Relaxed structures: ScAuGe

One point defect at a time was put into ScAuGe: Sc vacancy; Au-on-Sc antisite; Sc-on-Ge antisite. The perfect cell has 36 atoms. Its lattice was held, and the atoms relaxed.

A neutral Sc vacancy in ScAuGe (P63mc), 36-atom cell, relaxed in r2SCAN (VASP):
{"group": "P31m", "cell": {"a": 7.491, "c": 13.832}, "sites": [["Au", "3c", 0, 0.3331, 0.3475], ["Au", "3c", 0, 0.3453, 0.8522], ["Au", "3c", 0, 0.6652, 0.5993], ["Au", "3c", 0, 0.6653, 0.1006], ["Ge", "3c", 0, 0.3306, 0.6513], ["Ge", "3c", 0, 0.3307, 0.1463], ["Ge", "3c", 0, 0.6669, 0.3989], ["Ge", "3c", 0, 0.6839, 0.9046], ["Sc", "1a", 0, 0, 0.2402], ["Sc", "1a", 0, 0, 0.5003], ["Sc", "1a", 0, 0, 0.7624], ["Sc", "2b", "1/3", "2/3", 0.2461], ["Sc", "2b", "1/3", "2/3", 0.4996], ["Sc", "2b", "1/3", "2/3", 0.7522], ["Sc", "2b", "1/3", "2/3", 0.9967]]}

A neutral Sc vacancy in ScAuGe (P63mc), 36-atom cell, relaxed in PBEsol (Quantum ESPRESSO):
{"group": "P31m", "cell": {"a": 7.461, "c": 13.558}, "sites": [["Au", "3c", 0, 0.3328, 0.3486], ["Au", "3c", 0, 0.3453, 0.8526], ["Au", "3c", 0, 0.6655, 0.6001], ["Au", "3c", 0, 0.6656, 0.1021], ["Ge", "3c", 0, 0.3309, 0.6504], ["Ge", "3c", 0, 0.3309, 0.1454], ["Ge", "3c", 0, 0.6666, 0.3977], ["Ge", "3c", 0, 0.6842, 0.9043], ["Sc", "1a", 0, 0, 0.2404], ["Sc", "1a", 0, 0, 0.5], ["Sc", "1a", 0, 0, 0.7613], ["Sc", "2b", "1/3", "2/3", 0.2465], ["Sc", "2b", "1/3", "2/3", 0.4995], ["Sc", "2b", "1/3", "2/3", 0.7517], ["Sc", "2b", "1/3", "2/3", 0.9968]]}

A neutral Au-on-Sc antisite in ScAuGe (P63mc), 36-atom cell, relaxed in r2SCAN (VASP):
{"group": "P31m", "cell": {"a": 7.491, "c": 13.832}, "sites": [["Au", "1a", 0, 0, 0.9941], ["Au", "3c", 0, 0.3325, 0.3505], ["Au", "3c", 0, 0.3423, 0.8474], ["Au", "3c", 0, 0.6657, 0.5987], ["Au", "3c", 0, 0.6661, 0.1023], ["Ge", "3c", 0, 0.3314, 0.6495], ["Ge", "3c", 0, 0.3356, 0.1521], ["Ge", "3c", 0, 0.6665, 0.4001], ["Ge", "3c", 0, 0.6766, 0.9015], ["Sc", "1a", 0, 0, 0.2425], ["Sc", "1a", 0, 0, 0.5001], ["Sc", "1a", 0, 0, 0.7574], ["Sc", "2b", "1/3", "2/3", 0.2493], ["Sc", "2b", "1/3", "2/3", 0.5002], ["Sc", "2b", "1/3", "2/3", 0.7501], ["Sc", "2b", "1/3", "2/3", 0.998]]}

A neutral Au-on-Sc antisite in ScAuGe (P63mc), 36-atom cell, relaxed in PBEsol (Quantum ESPRESSO):
{"group": "P31m", "cell": {"a": 7.461, "c": 13.558}, "sites": [["Au", "1a", 0, 0, 0.9951], ["Au", "3c", 0, 0.3323, 0.3517], ["Au", "3c", 0, 0.3413, 0.8485], ["Au", "3c", 0, 0.6659, 0.5994], ["Au", "3c", 0, 0.6665, 0.1033], ["Ge", "3c", 0, 0.3315, 0.6485], ["Ge", "3c", 0, 0.3358, 0.151], ["Ge", "3c", 0, 0.6662, 0.3987], ["Ge", "3c", 0, 0.6761, 0.9006], ["Sc", "1a", 0, 0, 0.2422], ["Sc", "1a", 0, 0, 0.5001], ["Sc", "1a", 0, 0, 0.757], ["Sc", "2b", "1/3", "2/3", 0.2493], ["Sc", "2b", "1/3", "2/3", 0.5004], ["Sc", "2b", "1/3", "2/3", 0.7501], ["Sc", "2b", "1/3", "2/3", 0.998]]}

A neutral Sc-on-Ge antisite in ScAuGe (P63mc), 36-atom cell, relaxed in r2SCAN (VASP):
{"group": "P31m", "cell": {"a": 7.491, "c": 13.832}, "sites": [["Au", "1a", 0, 0, 0.3371], ["Au", "1a", 0, 0, 0.8555], ["Au", "2b", "1/3", "2/3", 0.3541], ["Au", "2b", "1/3", "2/3", 0.8472], ["Au", "3c", 0, 0.3315, 0.5998], ["Au", "3c", 0, 0.3346, 0.0995], ["Ge", "1a", 0, 0, 0.6517], ["Ge", "2b", "1/3", "2/3", 0.1465], ["Ge", "2b", "1/3", "2/3", 0.6498], ["Ge", "3c", 0, 0.3259, 0.4005], ["Ge", "3c", 0, 0.3358, 0.8995], ["Sc", "1a", 0, 0, 0.144], ["Sc", "3c", 0, 0.6513, 0.2531], ["Sc", "3c", 0, 0.6639, 0.5019], ["Sc", "3c", 0, 0.6648, 0.9995], ["Sc", "3c", 0, 0.669, 0.7501]]}

A neutral Sc-on-Ge antisite in ScAuGe (P63mc), 36-atom cell, relaxed in PBEsol (Quantum ESPRESSO):
{"group": "P31m", "cell": {"a": 7.461, "c": 13.558}, "sites": [["Au", "1a", 0, 0, 0.3388], ["Au", "1a", 0, 0, 0.8581], ["Au", "2b", "1/3", "2/3", 0.3547], ["Au", "2b", "1/3", "2/3", 0.8481], ["Au", "3c", 0, 0.3312, 0.6005], ["Au", "3c", 0, 0.3354, 0.1008], ["Ge", "1a", 0, 0, 0.6514], ["Ge", "2b", "1/3", "2/3", 0.1464], ["Ge", "2b", "1/3", "2/3", 0.6483], ["Ge", "3c", 0, 0.3261, 0.3988], ["Ge", "3c", 0, 0.3354, 0.8987], ["Sc", "1a", 0, 0, 0.1411], ["Sc", "3c", 0, 0.6528, 0.2532], ["Sc", "3c", 0, 0.6635, 0.9995], ["Sc", "3c", 0, 0.6636, 0.502], ["Sc", "3c", 0, 0.669, 0.7501]]}
